Relaxed structures: Ba2Zn4AlGaSn2

In Ba2Zn4AlGaSn2, every Sn atom was replaced by Ge, Cd, In or Pb. Each began in the structure of Ba2Zn4AlGaSn2, and the atoms and the lattice relaxed within its symmetry.

Ba2Zn4AlGaSn2 (Amm2), relaxed in PBEsol (our DFT code):
{"group": "Amm2", "cell": {"a": 6.458, "b": 6.496, "c": 11.026}, "sites": [["Al", "2a", 0, 0, 0.3725], ["Ba", "2a", 0, 0, 0.9996], ["Ba", "2b", 0.5, 0, 0.498], ["Ga", "2b", 0.5, 0, 0.8781], ["Sn", "2a", 0, 0, 0.624], ["Sn", "2b", 0.5, 0, 0.1276], ["Zn", "8f", 0.2525, 0.2442, 0.7634]]}

Ba2Zn4AlGaSn2 (Amm2), relaxed in BEEF-vdW (VASP):
{"group": "Amm2", "cell": {"a": 6.657, "b": 6.679, "c": 11.318}, "sites": [["Al", "2a", 0, 0, 0.3766], ["Ba", "2a", 0, 0, 0.998], ["Ba", "2b", 0.5, 0, 0.499], ["Ga", "2b", 0.5, 0, 0.8749], ["Sn", "2a", 0, 0, 0.6242], ["Sn", "2b", 0.5, 0, 0.1246], ["Zn", "8f", 0.2489, 0.249, 0.264]]}

Ba2Zn4AlGaSn2 (Amm2), relaxed in r2SCAN+rVV10 (our DFT code):
{"group": "Amm2", "cell": {"a": 6.486, "b": 6.53, "c": 11.115}, "sites": [["Al", "2a", 0, 0, 0.3734], ["Ba", "2a", 0, 0, 0.9997], ["Ba", "2b", 0.5, 0, 0.4985], ["Ga", "2b", 0.5, 0, 0.8777], ["Sn", "2a", 0, 0, 0.6245], ["Sn", "2b", 0.5, 0, 0.127], ["Zn", "8f", 0.2524, 0.2451, 0.7632]]}

Ba2Zn4AlGaSn2 (Amm2), relaxed in HSE06 (our DFT code):
{"group": "Amm2", "cell": {"a": 6.523, "b": 6.561, "c": 11.347}, "sites": [["Al", "2a", 0, 0, 0.3781], ["Ba", "2a", 0, 0, 0.9989], ["Ba", "2b", 0.5, 0, 0.4986], ["Ga", "2b", 0.5, 0, 0.88], ["Sn", "2a", 0, 0, 0.6233], ["Sn", "2b", 0.5, 0, 0.1246], ["Zn", "8f", 0.2515, 0.2472, 0.7624]]}

Ba2Zn4AlGaGe2 (Amm2), relaxed in PBEsol (our DFT code):
{"group": "Amm2", "cell": {"a": 6.272, "b": 6.299, "c": 10.685}, "sites": [["Al", "2a", 0, 0, 0.3814], ["Ba", "2a", 0, 0, 0.0066], ["Ba", "2b", 0.5, 0, 0.5049], ["Ga", "2b", 0.5, 0, 0.8836], ["Ge", "2a", 0, 0, 0.6247], ["Ge", "2b", 0.5, 0, 0.1266], ["Zn", "8f", 0.2513, 0.2464, 0.7564]]}

Ba2Zn4AlGaGe2 (Amm2), relaxed in BEEF-vdW (VASP):
{"group": "Amm2", "cell": {"a": 6.458, "b": 6.476, "c": 10.946}, "sites": [["Al", "2a", 0, 0, 0.3826], ["Ba", "2a", 0, 0, 0.0061], ["Ba", "2b", 0.5, 0, 0.5052], ["Ga", "2b", 0.5, 0, 0.8835], ["Ge", "2a", 0, 0, 0.6218], ["Ge", "2b", 0.5, 0, 0.1258], ["Zn", "8f", 0.2478, 0.248, 0.7571]]}

Ba2Zn4AlGaGe2 (Amm2), relaxed in r2SCAN+rVV10 (our DFT code):
{"group": "Amm2", "cell": {"a": 6.3, "b": 6.332, "c": 10.772}, "sites": [["Al", "2a", 0, 0, 0.3816], ["Ba", "2a", 0, 0, 0.0067], ["Ba", "2b", 0.5, 0, 0.5053], ["Ga", "2b", 0.5, 0, 0.883], ["Ge", "2a", 0, 0, 0.6243], ["Ge", "2b", 0.5, 0, 0.1259], ["Zn", "8f", 0.251, 0.247, 0.7566]]}

Ba2Zn4AlGaGe2 (Amm2), relaxed in HSE06 (our DFT code):
{"group": "Amm2", "cell": {"a": 6.34, "b": 6.359, "c": 10.992}, "sites": [["Al", "2a", 0, 0, 0.385], ["Ba", "2a", 0, 0, 0.0067], ["Ba", "2b", 0.5, 0, 0.506], ["Ga", "2b", 0.5, 0, 0.8855], ["Ge", "2a", 0, 0, 0.6227], ["Ge", "2b", 0.5, 0, 0.1238], ["Zn", "8f", 0.2505, 0.2481, 0.7559]]}

Ba2Zn4AlGaCd2 (Amm2), relaxed in PBEsol (our DFT code):
{"group": "Amm2", "cell": {"a": 6.353, "b": 6.569, "c": 10.957}, "sites": [["Al", "2a", 0, 0, 0.351], ["Ba", "2a", 0, 0, 0.0174], ["Ba", "2b", 0.5, 0, 0.4865], ["Cd", "2a", 0, 0, 0.6052], ["Cd", "2b", 0.5, 0, 0.1488], ["Ga", "2b", 0.5, 0, 0.896], ["Zn", "8f", 0.2499, 0.2101, 0.7621]]}

Ba2Zn4AlGaCd2 (Amm2), relaxed in BEEF-vdW (VASP):
{"group": "Amm2", "cell": {"a": 6.593, "b": 6.741, "c": 11.306}, "sites": [["Al", "2a", 0, 0, 0.355], ["Ba", "2a", 0, 0, 0.0151], ["Ba", "2b", 0.5, 0, 0.4877], ["Cd", "2a", 0, 0, 0.605], ["Cd", "2b", 0.5, 0, 0.1431], ["Ga", "2b", 0.5, 0, 0.8901], ["Zn", "8f", 0.2448, 0.2181, 0.7644]]}

Ba2Zn4AlGaCd2 (Amm2), relaxed in r2SCAN+rVV10 (our DFT code):
{"group": "Amm2", "cell": {"a": 6.391, "b": 6.592, "c": 11.055}, "sites": [["Al", "2a", 0, 0, 0.3502], ["Ba", "2a", 0, 0, 0.0167], ["Ba", "2b", 0.5, 0, 0.4878], ["Cd", "2a", 0, 0, 0.607], ["Cd", "2b", 0.5, 0, 0.1479], ["Ga", "2b", 0.5, 0, 0.894], ["Zn", "8f", 0.2507, 0.2107, 0.7624]]}

Ba2Zn4AlGaCd2 (Amm2), relaxed in HSE06 (our DFT code):
{"group": "Amm2", "cell": {"a": 6.478, "b": 6.704, "c": 11.222}, "sites": [["Al", "2a", 0, 0, 0.3514], ["Ba", "2a", 0, 0, 0.017], ["Ba", "2b", 0.5, 0, 0.4862], ["Cd", "2a", 0, 0, 0.6049], ["Cd", "2b", 0.5, 0, 0.1464], ["Ga", "2b", 0.5, 0, 0.8948], ["Zn", "8f", 0.2492, 0.2111, 0.7632]]}

Ba2Zn4AlGaIn2 (Amm2), relaxed in PBEsol (our DFT code):
{"group": "Amm2", "cell": {"a": 6.434, "b": 6.521, "c": 11.04}, "sites": [["Al", "2a", 0, 0, 0.3559], ["Ba", "2a", 0, 0, 0.0102], ["Ba", "2b", 0.5, 0, 0.4915], ["Ga", "2b", 0.5, 0, 0.8922], ["In", "2a", 0, 0, 0.6117], ["In", "2b", 0.5, 0, 0.1437], ["Zn", "8f", 0.2532, 0.2168, 0.7621]]}

Ba2Zn4AlGaIn2 (Amm2), relaxed in BEEF-vdW (VASP):
{"group": "Amm2", "cell": {"a": 6.665, "b": 6.681, "c": 11.35}, "sites": [["Al", "2a", 0, 0, 0.3625], ["Ba", "2a", 0, 0, 0.0074], ["Ba", "2b", 0.5, 0, 0.4936], ["Ga", "2b", 0.5, 0, 0.8854], ["In", "2a", 0, 0, 0.6131], ["In", "2b", 0.5, 0, 0.1376], ["Zn", "8f", 0.2475, 0.2281, 0.7634]]}

Ba2Zn4AlGaIn2 (Amm2), relaxed in r2SCAN+rVV10 (our DFT code):
{"group": "Amm2", "cell": {"a": 6.477, "b": 6.537, "c": 11.137}, "sites": [["Al", "2a", 0, 0, 0.357], ["Ba", "2a", 0, 0, 0.0092], ["Ba", "2b", 0.5, 0, 0.493], ["Ga", "2b", 0.5, 0, 0.8903], ["In", "2a", 0, 0, 0.6144], ["In", "2b", 0.5, 0, 0.1419], ["Zn", "8f", 0.2549, 0.2188, 0.7619]]}

Ba2Zn4AlGaIn2 (Amm2), relaxed in HSE06 (our DFT code):
{"group": "Amm2", "cell": {"a": 6.552, "b": 6.621, "c": 11.283}, "sites": [["Al", "2a", 0, 0, 0.3602], ["Ba", "2a", 0, 0, 0.0089], ["Ba", "2b", 0.5, 0, 0.4924], ["Ga", "2b", 0.5, 0, 0.891], ["In", "2a", 0, 0, 0.6129], ["In", "2b", 0.5, 0, 0.1401], ["Zn", "8f", 0.2531, 0.2203, 0.7619]]}

Ba2Zn4AlGaPb2 (Amm2), relaxed in PBEsol (our DFT code):
{"group": "Amm2", "cell": {"a": 6.528, "b": 6.569, "c": 11.196}, "sites": [["Al", "2a", 0, 0, 0.3676], ["Ba", "2a", 0, 0, 0.9984], ["Ba", "2b", 0.5, 0, 0.4967], ["Ga", "2b", 0.5, 0, 0.8735], ["Pb", "2a", 0, 0, 0.6218], ["Pb", "2b", 0.5, 0, 0.1268], ["Zn", "8f", 0.2516, 0.2433, 0.7671]]}

Ba2Zn4AlGaPb2 (Amm2), relaxed in BEEF-vdW (VASP):
{"group": "Amm2", "cell": {"a": 6.75, "b": 6.776, "c": 11.537}, "sites": [["Al", "2a", 0, 0, 0.3716], ["Ba", "2a", 0, 0, 0.9961], ["Ba", "2b", 0.5, 0, 0.4974], ["Ga", "2b", 0.5, 0, 0.8687], ["Pb", "2a", 0, 0, 0.6228], ["Pb", "2b", 0.5, 0, 0.1228], ["Zn", "8f", 0.2493, 0.2487, 0.2685]]}

Ba2Zn4AlGaPb2 (Amm2), relaxed in r2SCAN+rVV10 (our DFT code):
{"group": "Amm2", "cell": {"a": 6.546, "b": 6.592, "c": 11.274}, "sites": [["Al", "2a", 0, 0, 0.3688], ["Ba", "2a", 0, 0, 0.9991], ["Ba", "2b", 0.5, 0, 0.4979], ["Ga", "2b", 0.5, 0, 0.8726], ["Pb", "2a", 0, 0, 0.6225], ["Pb", "2b", 0.5, 0, 0.126], ["Zn", "8f", 0.2516, 0.2447, 0.7666]]}

Ba2Zn4AlGaPb2 (Amm2), relaxed in HSE06 (our DFT code):
{"group": "Amm2", "cell": {"a": 6.591, "b": 6.635, "c": 11.51}, "sites": [["Al", "2a", 0, 0, 0.626], ["Ba", "2a", 0, 0, 0.0023], ["Ba", "2b", 0.5, 0, 0.5026], ["Ga", "2b", 0.5, 0, 0.1246], ["Pb", "2a", 0, 0, 0.3781], ["Pb", "2b", 0.5, 0, 0.8762], ["Zn", "8f", 0.251, 0.247, 0.2342]]}

Ba2Zn4AlGaGe2 (Amm2), held on the lattice of Ba2Zn4AlGaSn2, relaxed in r2SCAN (our DFT code):
{"group": "Amm2", "cell": {"a": 6.529, "b": 6.565, "c": 11.177}, "sites": [["Al", "2a", 0, 0, 0.3811], ["Ba", "2a", 0, 0, 0.0068], ["Ba", "2b", 0.5, 0, 0.5057], ["Ga", "2b", 0.5, 0, 0.8815], ["Ge", "2a", 0, 0, 0.6242], ["Ge", "2b", 0.5, 0, 0.1262], ["Zn", "8f", 0.2501, 0.2476, 0.757]]}

Ba2Zn4AlGaGe2 (Amm2), held on the lattice of Ba2Zn4AlGaSn2, relaxed in PBEsol (our DFT code):
{"group": "Amm2", "cell": {"a": 6.458, "b": 6.496, "c": 11.026}, "sites": [["Al", "2a", 0, 0, 0.3807], ["Ba", "2a", 0, 0, 0.0065], ["Ba", "2b", 0.5, 0, 0.5049], ["Ga", "2b", 0.5, 0, 0.8823], ["Ge", "2a", 0, 0, 0.6249], ["Ge", "2b", 0.5, 0, 0.1271], ["Zn", "8f", 0.2509, 0.2466, 0.7567]]}

Ba2Zn4AlGaGe2 (Amm2), held on the lattice of Ba2Zn4AlGaSn2, relaxed in BEEF-vdW (VASP):
{"group": "Amm2", "cell": {"a": 6.658, "b": 6.68, "c": 11.318}, "sites": [["Al", "2a", 0, 0, 0.3834], ["Ba", "2a", 0, 0, 0.0052], ["Ba", "2b", 0.5, 0, 0.5063], ["Ga", "2b", 0.5, 0, 0.8821], ["Ge", "2a", 0, 0, 0.6222], ["Ge", "2b", 0.5, 0, 0.1245], ["Zn", "8f", 0.2479, 0.2488, 0.2574]]}

Ba2Zn4AlGaGe2 (Amm2), held on the lattice of Ba2Zn4AlGaSn2, relaxed in r2SCAN+rVV10 (our DFT code):
{"group": "Amm2", "cell": {"a": 6.486, "b": 6.531, "c": 11.115}, "sites": [["Al", "2a", 0, 0, 0.3809], ["Ba", "2a", 0, 0, 0.007], ["Ba", "2b", 0.5, 0, 0.5057], ["Ga", "2b", 0.5, 0, 0.8818], ["Ge", "2a", 0, 0, 0.6242], ["Ge", "2b", 0.5, 0, 0.1262], ["Zn", "8f", 0.2505, 0.2471, 0.7569]]}

Ba2Zn4AlGaGe2 (Amm2), held on the lattice of Ba2Zn4AlGaSn2, relaxed in HSE06 (our DFT code):
{"group": "Amm2", "cell": {"a": 6.525, "b": 6.559, "c": 11.352}, "sites": [["Al", "2a", 0, 0, 0.3847], ["Ba", "2a", 0, 0, 0.007], ["Ba", "2b", 0.5, 0, 0.5064], ["Ga", "2b", 0.5, 0, 0.8848], ["Ge", "2a", 0, 0, 0.6224], ["Ge", "2b", 0.5, 0, 0.1239], ["Zn", "8f", 0.2499, 0.2483, 0.756]]}
